Crystal record: Sr2LaHfO6 (C2/m)

This crystal was modelled from Ba2LaHfO6 (C2/m) by replacing Ba by Sr.

Our DFT code relaxed the cell in r2SCAN, with our DFT code's soft PAW datasets, plane waves to 500 eV, Gaussian smearing of 0.1 eV. A copy was also relaxed with the hybrid HSE06 (our DFT code), PBEsol (our DFT code) and the machine-learned potential MACE-MPA-0.

Computing times, on virtual CPUs of a shared AMD EPYC server
Method | k-points | One run
r2SCAN (our DFT code) | 6×6×6 | 74 s on 1 CPU
PBEsol (our DFT code) | 6×6×6 | 45 s on 1 CPU
OFR2 (VASP) | 6×6×6 | not given
r2SCAN (our DFT code, second run) | 6×6×6 | 48 s on 1 CPU
HSE06 (our DFT code) | 6×6×6 | 87 s on 4 CPUs
HSEsol (our DFT code) | 6×6×6 | 73 s on 4 CPUs
MACE-MPA-0 | n/a | under 1 s on 1 CPU
One run is the wall time to compute the 10-atom cell from scratch, at fixed geometry with those k-points, plus any analysis of its bands, orbitals and charges, which differs between methods.

A machine-learned potential finds that this structure, once disturbed, distorts and gains at least 15 meV per atom. HSE06 tends to make a metal's bands too wide and its moments too large, so a GGA is often nearer to measurement. The density of states is a broadened average over interpolated bands, and can be 20% or more from the value at the Fermi level itself. The k-mesh alone can make changes of about 3% in the density of states, so its trend here is hardly resolved. A review of the runs doubts the band gap and density of states from HSE06 (our DFT code) and HSEsol (our DFT code), as a missing or small moment may come from starting with too little spin, or none.

Monoclinic, C2/m (No. 12), with a = 10.370 Å, b = 6.028 Å, c = 6.046 Å, β = 123.8°
O 4i (0.2721, 0, 0.158), 8j (0.0674, 0.261, 0.337)
Sr 4i (0.2460, 0, 0.721)
La 2a (0, 0, 0)
Hf 2d (0, 1/2, 1/2)

Property | r2SCAN | HSE06 | PBEsol | MACE-MPA-0
Formation energy (eV/atom) | −3.195 | −2.940 | −3.012 | −3.163
Volume per atom (Å³) | 15.71 | 15.72 | 15.38 | 16.05
Bulk modulus (GPa) | n/a | n/a | 112 | n/a
Density of states within 0.4 eV of E_F (states/eV per atom) | 0.95 | 0.78 | 0.90 | n/a
Shear modulus (GPa) | n/a | n/a | 40 | n/a
Debye temperature from elasticity (K) | n/a | n/a | 336 | n/a

It has no band gap in r2SCAN, and the states at the Fermi level are mainly O p. It has none in HSE06 or HSEsol either.

At 0 K, r2SCAN finds it unstable, with imaginary vibration at the zone centre (down to 72i cm⁻¹).